NiPdAl4O8 (F-43m)

NiPdAl4O8 was modelled from NiAl2O4 (P1) by replacing 50% of the Ni by Pd in an ordered pattern.

The geometry is from PBEsol (Quantum ESPRESSO, 45 Ry cutoff) under symmetry constraints. Values from the machine-learned potential PET-OMat-S follow a separate relaxation.

Computing times, on virtual CPUs of a shared server
Method | k-points | One run
PBEsol (Quantum ESPRESSO) | 7×7×7 | 2.2 min on 6 CPUs
PET-OMat-S | n/a | under 1 s on 1 CPU
One run is the wall time to compute the 14-atom cell from scratch, at fixed geometry with those k-points, plus any analysis of its bands, orbitals and charges, which differs between methods.

The density of states is a broadened average over interpolated bands, and can be 20% or more from the value at the Fermi level itself. PBEsol often misses the gap of magnetic compounds like this one. The spins were started parallel, and another order may lie lower.

data_NiPdAl4O8
_symmetry_space_group_name_H-M 'F-43m'
_symmetry_Int_Tables_number 216
_cell_length_a 8.206
_cell_length_b 8.206
_cell_length_c 8.206
_cell_angle_alpha 90
_cell_angle_beta 90
_cell_angle_gamma 90
loop_
_atom_site_label
_atom_site_fract_x
_atom_site_fract_y
_atom_site_fract_z
O1 0.1107 0.1107 0.1107
O2 0.1445 0.1445 0.6445
Al1 0.1245 0.1245 0.8755
Pd1 0 0 0.5
Ni1 0.25 0.25 0.25

Property | Method and value
Formation energy (eV/atom) | PBEsol gives −2.175
Spin moment per atom (μB) | PBEsol gives 0.01
Volume per atom (Å³) | PBEsol gives 9.87, PET-OMat-S gives 10.26
Bulk modulus (GPa) | PET-OMat-S gives 180
Density of states within 0.4 eV of E_F (states/eV per atom) | PBEsol gives 0.43

It has no band gap in PBEsol, and the states at the Fermi level are mainly Ni d, Pd d and O p. In ABINIT, PBEsol gives a density of states within 0.4 eV of E_F of 0.75 states/eV per atom.

At 0 K, PET-OMat-S finds no imaginary vibration at the zone centre.